Relaxed structures: Ni3Sn3Si

In Ni3Sn3Si, every Ni atom was replaced by Co or Au. Each began in the structure of Ni3Sn3Si, and the atoms and the lattice relaxed within its symmetry.

Ni3Sn3Si (Cm), relaxed in PBEsol (VASP):
{"group": "Cm", "cell": {"a": 11.912, "b": 3.861, "c": 5.123, "beta": 106.2}, "sites": [["Ni", "2a", 0.2182, 0, 0.3413], ["Ni", "2a", 0.2948, 0.5, 0.6672], ["Ni", "2a", 0.4953, 0.5, 0.9708], ["Si", "2a", 0.4205, 0, 0.6886], ["Sn", "2a", 0.0636, 0.5, 0.3203], ["Sn", "2a", 0.1724, 0, 0.8118], ["Sn", "2a", 0.3352, 0.5, 0.1999]]}

Co3Sn3Si (Cm), relaxed in PBEsol (VASP):
{"group": "Cm", "cell": {"a": 12.141, "b": 3.8, "c": 5.262, "beta": 110.42}, "sites": [["Co", "2a", 0.2356, 0, 0.338], ["Co", "2a", 0.2798, 0.5, 0.6804], ["Co", "2a", 0.49, 0.5, 0.9587], ["Si", "2a", 0.397, 0, 0.7237], ["Sn", "2a", 0.0861, 0.5, 0.2756], ["Sn", "2a", 0.1621, 0, 0.8066], ["Sn", "2a", 0.3494, 0.5, 0.217]]}

Au3Sn3Si (Cm), relaxed in PBEsol (VASP) (doubtful: the result may have an error that comes from the set-up or the analysis):
{"group": "Cm", "cell": {"a": 13.301, "b": 4.079, "c": 5.729, "beta": 94.21}, "sites": [["Au", "2a", 0.1692, 0, 0.7373], ["Au", "2a", 0.3235, 0.5, 0.2467], ["Au", "2a", 0.4962, 0.5, 0.9785], ["Si", "2a", 0.0526, 0.5, 0.7412], ["Sn", "2a", 0.1861, 0, 0.2571], ["Sn", "2a", 0.3072, 0.5, 0.7296], ["Sn", "2a", 0.4653, 0, 0.3097]]}
